Relaxed structures: BaPbS2O8

In BaPbS2O8, a fraction x of the Ba atoms was replaced by Sr. Every composition used one cell of 24 atoms with 2 of these sites, and the atoms and the lattice relaxed.

BaPbS2O8 (Pmc21), relaxed in PBE (VASP):
{"group": "Pmc2_1", "cell": {"a": 5.564, "b": 7.203, "c": 8.792}, "sites": [["Ba", "2b", 0.5, 0.4066, 0.3161], ["O", "2a", 0, 0.2888, 0.1878], ["O", "2a", 0, 0.3416, 0.9093], ["O", "2b", 0.5, 0.1478, 0.0856], ["O", "2b", 0.5, 0.2062, 0.8088], ["O", "4c", 0.2187, 0.4511, 0.5782], ["O", "4c", 0.2804, 0.0566, 0.4142], ["Pb", "2a", 0, 0.0758, 0.7129], ["S", "2a", 0, 0.4296, 0.062], ["S", "2b", 0.5, 0.0661, 0.9328]]}
